Tetragonal Zn2GeSe4 from first principles

Zn2GeSe4 was built from Zn2SiO4 (I-42d) by replacing O by Se, then replacing Si by Ge.

Method
HSE06: hybrid DFT (VASP), gave the structure
r2SCAN: meta-GGA DFT (VASP), relaxed for itself
PET-OMAD-S: machine-learned potential, relaxed for itself

Computing times, on virtual CPUs of a shared Intel Xeon server
Method | k-points | One run
HSE06 (VASP) | 2×2×2 | 5 min on 6 CPUs
r2SCAN (VASP) | 5×5×5 | 4.2 min on 8 CPUs
PET-OMAD-S | n/a | under 1 s on 1 CPU
One run is the wall time to compute the 14-atom cell from scratch, at fixed geometry with those k-points, plus any analysis of its bands, orbitals and charges, which differs between methods. Semilocal runs correct the energies, forces and stresses of HSE06 (VASP) for a coarse k-mesh, and a single run's time leaves them out.

The HSE06 k-mesh is coarse, which can put its gap about 0.05 eV off.

Properties
Property | HSE06 | r2SCAN | PET-OMAD-S
Band gap (eV) | 1.53 | 0.79 | n/a
Formation energy (eV/atom) | −0.512 | −0.499 | −0.376
Volume per atom (Å³) | 24.08 | 23.81 | 23.16
Bulk modulus (GPa) | n/a | n/a | 36
Harmonic-mean electron mass (m_e) | n/a | 0.336 | n/a
Harmonic-mean hole mass (m_e) | n/a | 1.63 | n/a

In HSE06 the gap is nearly direct; the conduction edge is mainly Se p and Ge s. PBEsol in the program GPAW disagrees on the harmonic-mean hole mass, giving 0.97 m_e.

Stability
At 0 K, PET-OMAD-S finds no imaginary vibration at the zone centre.

Structure
The crystal is tetragonal (I-42d). Its primitive cell in extended XYZ format, in Å:
14
Lattice="-4.4167 4.4167 4.321 4.4167 -4.4167 4.321 4.4167 4.4167 -4.321" pbc="T T T"
Se 6.733 -0.073 1.098
Se 4.344 -2.316 3.223
Se 2.101 0.073 1.098
Se 4.49 2.316 3.223
Se 2.101 4.344 1.062
Se 4.49 2.101 -1.062
Se 2.316 0.073 5.383
Se -0.073 2.316 3.259
Ge 0 4.417 2.161
Ge 0 0 0
Zn 2.208 3.018 -1.08
Zn -1.399 2.208 5.401
Zn 2.208 1.399 3.241
Zn 5.816 2.208 1.08